Computed properties of ZrNbN2 (C2/m)

ZrNbN2 was modelled from ZrTaN2 (C2/m; itself made from ZrN by substitution) by replacing Ta by Nb.

We optimised the atoms and lattice with plane-wave r2SCAN in VASP, keeping the symmetry. For comparison we relaxed it with PBEsol (VASP) and the machine-learned potential PET-OMAD-S.

Computing times, on virtual CPUs of a shared Intel Xeon server
Method | k-points | One run
r2SCAN (VASP) | 12×8×12 | 3.8 min on 8 CPUs
PBEsol (VASP) | 12×8×12 | 2.3 min on 6 CPUs
TPSS (VASP) | 12×8×12 | 8.7 min on 4 CPUs
PET-OMAD-S | n/a | under 1 s on 1 CPU
One run is the wall time to compute the 8-atom cell from scratch, at fixed geometry with those k-points, plus any analysis of its bands, orbitals and charges, which differs between methods.

The density of states is a broadened average over interpolated bands, and can be 20% or more from the value at the Fermi level itself.

The crystal is monoclinic (C2/m). Its primitive cell in fractional coordinates:
a, b, c = 3.073, 5.335, 6.318 Å; α, β, γ = 65.15°, 104.08°, 90°
N 0.7481 0.239 0.4963
N 0 0 0
N 0.2519 0.761 0.5037
N 0.5 0.5 0
Zr 0.6257 0.7097 0.2514
Zr 0.3743 0.2903 0.7486
Nb 0.8753 0.7908 0.7507
Nb 0.1247 0.2092 0.2493

At 0 K, PET-OMAD-S finds no imaginary vibration in a supercell of 32 atoms.

Method | Formation energy (eV/atom) | Volume per atom (Å³) | Bulk modulus (GPa) | Density of states within 0.4 eV of E_F (states/eV per atom)
r2SCAN | −1.622 | 11.32 | n/a | 0.35
PBEsol | −1.623 | 11.07 | n/a | 0.35
PET-OMAD-S | −1.641 | 11.05 | 262 | n/a

It has no band gap in r2SCAN, and the states at the Fermi level are mainly Nb d and Zr d.

A sample of this composition has been made, with a cell that fits Fm-3m (Duwez et al., 1950).